Relaxed structures: ScZrRuGa

Films of ScZrRuGa with (110) faces were cut to different thicknesses. Each has the bulk's composition, and bare surfaces. The in-plane lattice was held at the bulk's, and all atoms relaxed.

ScZrRuGa (P4mm), relaxed in PBEsol:
{"group": "P4mm", "cell": {"a": 3.244, "c": 6.584}, "sites": [["Ga", "1b", 0.5, 0.5, 0.7413], ["Ru", "1b", 0.5, 0.5, 0.2346], ["Sc", "1a", 0, 0, 0.9991], ["Zr", "1a", 0, 0, 0.4727]]}

ScZrRuGa (P4mm), relaxed in r2SCAN+SOC:
{"group": "P4mm", "cell": {"a": 3.276, "c": 6.626}, "sites": [["Ga", "1b", 0.5, 0.5, 0.7411], ["Ru", "1b", 0.5, 0.5, 0.2351], ["Sc", "1a", 0, 0, 0.9983], ["Zr", "1a", 0, 0, 0.4731]]}

The (110) surface of ScZrRuGa (P4mm), 4.6 Å film, relaxed in r2SCAN:
8
Lattice="6.6281 0 0 0 4.6319 0 0 0 15.2929" pbc="T T F"
Ga 1.766 0 6.464
Zr 3.551 2.316 6.492
Sc 6.597 2.316 6.467
Ru 5.003 0 6.672
Ru 5.003 2.316 8.62
Zr 3.551 0 8.801
Sc 6.597 0 8.826
Ga 1.766 2.316 8.829

The (110) surface of ScZrRuGa (P4mm), 4.6 Å film, relaxed in PBEsol:
8
Lattice="6.5839 0 0 0 4.5883 0 0 0 15.2929" pbc="T T F"
Ga 1.748 0 6.513
Zr 3.53 2.294 6.499
Sc 6.545 2.294 6.466
Ru 4.982 0 6.688
Ru 4.982 2.294 8.605
Zr 3.53 0 8.794
Sc 6.545 0 8.827
Ga 1.748 2.294 8.78

The (110) surface of ScZrRuGa (P4mm), 4.6 Å film, relaxed in r2SCAN+SOC:
8
Lattice="6.6265 0 0 0 4.6328 0 0 0 15.2929" pbc="T T F"
Ga 1.767 0 6.457
Zr 3.549 2.316 6.492
Sc 6.597 2.316 6.468
Ru 5.001 0 6.671
Ru 5.001 2.316 8.622
Zr 3.549 0 8.801
Sc 6.597 0 8.825
Ga 1.767 2.316 8.836

The (110) surface of ScZrRuGa (P4mm), 6.9 Å film, relaxed in r2SCAN:
12
Lattice="6.6281 0 0 0 4.6319 0 0 0 17.5858" pbc="T T F"
Ga 1.765 0 6.334
Sc 6.62 2.316 6.441
Zr 3.542 2.316 6.456
Ru 5.006 0 6.642
Zr 3.511 0 8.793
Sc 6.621 0 8.793
Ga 1.739 2.316 8.793
Ru 5.015 2.316 8.793
Ru 5.006 0 10.944
Zr 3.542 2.316 11.13
Sc 6.62 2.316 11.145
Ga 1.765 0 11.252

The (110) surface of ScZrRuGa (P4mm), 6.9 Å film, relaxed in PBEsol:
12
Lattice="6.5839 0 0 0 4.5883 0 0 0 17.5858" pbc="T T F"
Ga 1.749 0 6.374
Zr 3.528 2.294 6.478
Sc 6.567 2.294 6.46
Ru 4.983 0 6.662
Zr 3.476 0 8.793
Sc 6.577 0 8.793
Ga 1.723 2.294 8.793
Ru 4.984 2.294 8.793
Ru 4.983 0 10.924
Zr 3.528 2.294 11.107
Sc 6.567 2.294 11.126
Ga 1.749 0 11.212

The (110) surface of ScZrRuGa (P4mm), 6.9 Å film, relaxed in r2SCAN+SOC:
12
Lattice="6.6265 0 0 0 4.6328 0 0 0 17.5858" pbc="T T F"
Ga 1.766 0 6.33
Sc 6.619 2.316 6.439
Zr 3.54 2.316 6.456
Ru 5.003 0 6.643
Zr 3.508 0 8.793
Sc 6.621 0 8.793
Ga 1.737 2.316 8.793
Ru 5.017 2.316 8.793
Ru 5.003 0 10.943
Zr 3.54 2.316 11.129
Sc 6.619 2.316 11.147
Ga 1.766 0 11.256

The (110) surface of ScZrRuGa (P4mm), 9.2 Å film, relaxed in r2SCAN:
16
Lattice="6.6281 0 0 0 4.6319 0 0 0 19.8787" pbc="T T F"
Ga 1.777 0 6.3
Sc 6.595 2.316 6.395
Zr 3.54 2.316 6.451
Ru 4.985 0 6.649
Ga 1.722 2.316 8.74
Sc 0.025 0 8.766
Zr 3.505 0 8.761
Ru 5.058 2.316 8.774
Ga 1.722 0 11.138
Ru 5.058 0 11.105
Sc 0.025 2.316 11.113
Zr 3.505 2.316 11.118
Ru 4.985 2.316 13.23
Zr 3.54 0 13.427
Sc 6.595 0 13.484
Ga 1.777 2.316 13.579

The (110) surface of ScZrRuGa (P4mm), 9.2 Å film, relaxed in PBEsol:
16
Lattice="6.5839 0 0 0 4.5883 0 0 0 19.8787" pbc="T T F"
Ga 1.758 0 6.365
Sc 6.544 2.294 6.425
Zr 3.531 2.294 6.483
Ru 4.968 0 6.68
Ga 1.709 2.294 8.738
Sc 0.021 0 8.784
Zr 3.472 0 8.78
Ru 5.023 2.294 8.783
Ga 1.709 0 11.141
Ru 5.023 0 11.096
Sc 0.021 2.294 11.094
Zr 3.472 2.294 11.099
Ru 4.968 2.294 13.199
Zr 3.531 0 13.396
Sc 6.544 0 13.453
Ga 1.758 2.294 13.514

The (110) surface of ScZrRuGa (P4mm), 9.2 Å film, relaxed in r2SCAN+SOC:
16
Lattice="6.6265 0 0 0 4.6328 0 0 0 19.8787" pbc="T T F"
Ga 1.776 0 6.301
Zr 3.539 2.316 6.45
Sc 6.594 2.316 6.393
Ru 4.984 0 6.648
Ga 1.721 2.316 8.739
Sc 0.025 0 8.766
Zr 3.504 0 8.761
Ru 5.056 2.316 8.773
Ga 1.721 0 11.139
Ru 5.056 0 11.106
Sc 0.025 2.316 11.113
Zr 3.504 2.316 11.118
Ru 4.984 2.316 13.231
Zr 3.539 0 13.429
Sc 6.594 0 13.486
Ga 1.776 2.316 13.577

The (110) surface of ScZrRuGa (P4mm), 11.5 Å film, relaxed in r2SCAN:
20
Lattice="6.6281 0 0 0 4.6319 0 0 0 22.1716" pbc="T T F"
Ga 1.775 0 6.28
Zr 3.542 2.316 6.439
Sc 6.594 2.316 6.373
Ru 4.989 0 6.626
Sc 0.014 0 8.738
Zr 3.509 0 8.748
Ga 1.724 2.316 8.724
Ru 5.049 2.316 8.781
Ga 1.713 0 11.086
Ru 5.075 0 11.086
Sc 0.029 2.316 11.086
Zr 3.494 2.316 11.086
Sc 0.014 0 13.434
Zr 3.509 0 13.424
Ga 1.724 2.316 13.448
Ru 5.049 2.316 13.391
Ru 4.989 0 15.545
Zr 3.542 2.316 15.732
Sc 6.594 2.316 15.799
Ga 1.775 0 15.892

The (110) surface of ScZrRuGa (P4mm), 11.5 Å film, relaxed in PBEsol:
20
Lattice="6.5839 0 0 0 4.5883 0 0 0 22.1716" pbc="T T F"
Ga 1.759 0 6.364
Sc 6.544 2.294 6.417
Zr 3.533 2.294 6.486
Ru 4.972 0 6.664
Ga 1.708 2.294 8.74
Sc 0.009 0 8.766
Zr 3.481 0 8.779
Ru 5.017 2.294 8.796
Ga 1.695 0 11.086
Ru 5.046 0 11.086
Sc 0.021 2.294 11.086
Zr 3.462 2.294 11.086
Sc 0.009 0 13.406
Zr 3.481 0 13.393
Ga 1.708 2.294 13.432
Ru 5.017 2.294 13.376
Ru 4.972 0 15.508
Zr 3.533 2.294 15.685
Ga 1.759 0 15.808
Sc 6.544 2.294 15.755

The (110) surface of ScZrRuGa (P4mm), 11.5 Å film, relaxed in r2SCAN+SOC:
20
Lattice="6.6265 0 0 0 4.6328 0 0 0 22.1716" pbc="T T F"
Ga 1.774 0 6.281
Zr 3.541 2.316 6.438
Sc 6.593 2.316 6.371
Ru 4.988 0 6.626
Sc 0.015 0 8.737
Zr 3.508 0 8.748
Ga 1.723 2.316 8.723
Ru 5.048 2.316 8.78
Ga 1.713 0 11.086
Ru 5.074 0 11.086
Sc 0.029 2.316 11.086
Zr 3.493 2.316 11.086
Sc 0.015 0 13.435
Zr 3.508 0 13.424
Ga 1.723 2.316 13.449
Ru 5.048 2.316 13.391
Ru 4.988 0 15.545
Zr 3.541 2.316 15.733
Sc 6.593 2.316 15.801
Ga 1.774 0 15.891
